Relaxed structures: GaAlNSb

Films of GaAlNSb with (010) faces were cut to different thicknesses. Each has the bulk's composition, and bare surfaces. Indices refer to the conventional cell of the ordered crystal (Cc). On the tetragonal axes of the simpler crystal in which Al and Ga aren't told apart, (010) is of the type {110}. The in-plane lattice was held at the bulk's, and all atoms relaxed.

GaAlNSb (Cc), relaxed in HSE06:
{"group": "Cc", "cell": {"a": 7.503, "b": 7.495, "c": 6.256, "beta": 125.91}, "sites": [["Al", "4a", 0.4278, 0.0679, 0.9972], ["Ga", "4a", 0.3242, 0.326, 0.5027], ["N", "4a", 0.4964, 0.1177, 0.7498], ["Sb", "4a", 0.0017, 0.1268, 0.7503]]}

The (010) surface of GaAlNSb (Cc), 3.7 Å film, relaxed in HSE06:
8
Lattice="6.3539 -0.0061 0 -1.8194 5.9837 0 0 0 15.6174" pbc="T T F"
Sb 1.645 4.613 6.128
Ga 4.044 0.798 7.537
N 5.74 1.621 7.468
Al -0.316 3.425 7.532
Al 0.593 0.434 8.086
Ga 3.134 3.79 8.081
N 4.83 4.613 8.149
Sb 2.555 1.621 9.489

The (010) surface of GaAlNSb (Cc), 3.7 Å film, relaxed in PBEsol:
8
Lattice="6.3332 -0.0001 0 -1.8078 5.986 0 0 0 15.6174" pbc="T T F"
Sb 1.624 4.649 6.126
N 5.727 1.61 7.452
Ga 4.022 0.808 7.561
Al -0.287 3.408 7.559
Al 0.616 0.415 8.059
Ga 3.118 3.801 8.056
N 4.823 4.603 8.166
Sb 2.528 1.656 9.491

The (010) surface of GaAlNSb (Cc), 3.7 Å film, relaxed in r2SCAN:
8
Lattice="6.3843 -0.0288 0 -1.8495 6.0032 0 0 0 15.6174" pbc="T T F"
Sb 1.641 4.617 6.136
Ga 4.063 0.781 7.548
N 5.761 1.606 7.48
Al -0.337 3.437 7.531
Al 0.588 0.436 8.087
Ga 3.138 3.783 8.069
N 4.836 4.608 8.137
Sb 2.565 1.615 9.481

The (010) surface of GaAlNSb (Cc), 7.5 Å film, relaxed in HSE06:
16
Lattice="6.3539 -0.0061 0 -1.8194 5.9837 0 0 0 19.3642" pbc="T T F"
Sb 1.919 4.287 6.438
Ga 4.102 0.822 6.898
N 5.776 1.604 7.107
Al -0.4 3.37 7.556
Al 0.313 0.502 8.298
N -1.374 4.592 8.659
Sb 2.598 1.565 8.794
Ga 2.936 4.18 8.949
Ga -0.241 4.183 10.416
Sb 5.775 1.562 10.57
N 1.803 4.588 10.705
Al 3.49 0.499 11.066
Al 2.777 3.367 11.808
N 2.599 1.607 12.257
Ga 0.925 0.825 12.466
Sb -1.258 4.29 12.926

The (010) surface of GaAlNSb (Cc), 7.5 Å film, relaxed in PBEsol:
16
Lattice="6.3332 -0.0001 0 -1.8078 5.986 0 0 0 19.3642" pbc="T T F"
Sb 1.941 4.274 6.473
Ga 4.058 0.829 6.9
N 5.751 1.598 7.068
Al -0.373 3.346 7.584
Al 0.3 0.495 8.272
N -1.356 4.596 8.658
Sb 2.575 1.594 8.818
Ga 2.943 4.218 8.97
Ga -0.224 4.218 10.394
Sb 5.742 1.594 10.546
N 1.81 4.596 10.706
Al 3.467 0.495 11.093
Al 2.794 3.346 11.78
N 2.585 1.598 12.296
Ga 0.892 0.829 12.465
Sb -1.226 4.274 12.891

The (010) surface of GaAlNSb (Cc), 7.5 Å film, relaxed in r2SCAN:
16
Lattice="6.3843 -0.0288 0 -1.8495 6.0032 0 0 0 19.3642" pbc="T T F"
Sb 1.909 4.296 6.434
Ga 4.13 0.808 6.897
N 5.802 1.594 7.128
Al -0.425 3.394 7.549
Al 0.315 0.504 8.307
N -1.407 4.608 8.653
Sb 2.616 1.549 8.781
Ga 2.932 4.156 8.94
Ga -0.26 4.17 10.424
Sb 5.808 1.535 10.583
N 1.785 4.594 10.711
Al 3.507 0.49 11.057
Al 2.767 3.38 11.815
N 2.61 1.609 12.236
Ga 0.938 0.823 12.467
Sb -1.283 4.311 12.93

The (010) surface of GaAlNSb (Cc), 11.2 Å film, relaxed in HSE06:
24
Lattice="6.3539 -0.0061 0 -1.8194 5.9837 0 0 0 23.1109" pbc="T T F"
Sb 1.936 4.271 6.392
Ga 4.128 0.758 6.996
N 5.798 1.568 7.155
Al -0.387 3.355 7.476
Al 0.362 0.483 8.332
N -1.36 4.567 8.565
Sb 2.63 1.563 8.901
Ga 2.952 4.164 8.924
Ga -0.167 4.124 10.228
N 1.787 4.567 10.575
Sb 5.837 1.512 10.658
Al 3.468 0.447 11.15
Al 2.558 3.438 11.961
N 2.697 1.575 12.536
Sb 4.928 4.504 12.453
Ga 0.743 1.132 12.882
Ga 3.861 1.172 14.187
Sb 1.72 4.555 14.21
N -0.451 1.575 14.546
Al -0.548 3.475 14.779
Al 0.523 0.363 15.635
N 4.888 4.56 15.956
Ga 3.218 3.75 16.115
Sb 2.846 1.279 16.719

The (010) surface of GaAlNSb (Cc), 11.2 Å film, relaxed in PBEsol:
24
Lattice="6.3332 -0.0001 0 -1.8078 5.986 0 0 0 23.1109" pbc="T T F"
Sb 1.957 4.265 6.408
Ga 4.096 0.764 7.009
N 5.782 1.565 7.134
Al -0.361 3.344 7.493
Al 0.359 0.48 8.325
N -1.351 4.569 8.562
Sb 2.619 1.587 8.932
Ga 2.951 4.194 8.923
Ga -0.166 4.132 10.215
N 1.778 4.574 10.562
Sb 5.812 1.519 10.663
Al 3.449 0.432 11.182
Al 2.545 3.425 11.929
Sb 4.908 4.512 12.447
N 2.682 1.581 12.549
Ga 0.738 1.139 12.895
Ga 3.855 1.201 14.188
Sb 1.715 4.58 14.178
N -0.447 1.576 14.548
Al -0.545 3.473 14.786
Al 0.543 0.351 15.618
N 4.878 4.558 15.977
Ga 3.192 3.757 16.101
Sb 2.861 1.272 16.703

The (010) surface of GaAlNSb (Cc), 11.2 Å film, relaxed in r2SCAN:
24
Lattice="6.3843 -0.0288 0 -1.8495 6.0032 0 0 0 23.1109" pbc="T T F"
Sb 1.925 4.279 6.39
Ga 4.154 0.743 6.999
N 5.821 1.559 7.172
Al -0.412 3.377 7.475
Al 0.361 0.485 8.337
N -1.393 4.586 8.559
Sb 2.644 1.55 8.889
Ga 2.943 4.148 8.919
Ga -0.179 4.122 10.228
N 1.783 4.57 10.582
Sb 5.868 1.494 10.666
Al 3.486 0.44 11.139
Al 2.561 3.442 11.972
Sb 4.943 4.495 12.445
N 2.708 1.568 12.529
Ga 0.746 1.12 12.883
Ga 3.868 1.146 14.192
Sb 1.719 4.551 14.222
N -0.469 1.584 14.552
Al -0.564 3.486 14.774
Al 0.513 0.376 15.636
N 4.897 4.56 15.939
Ga 3.229 3.744 16.112
Sb 2.85 1.277 16.721
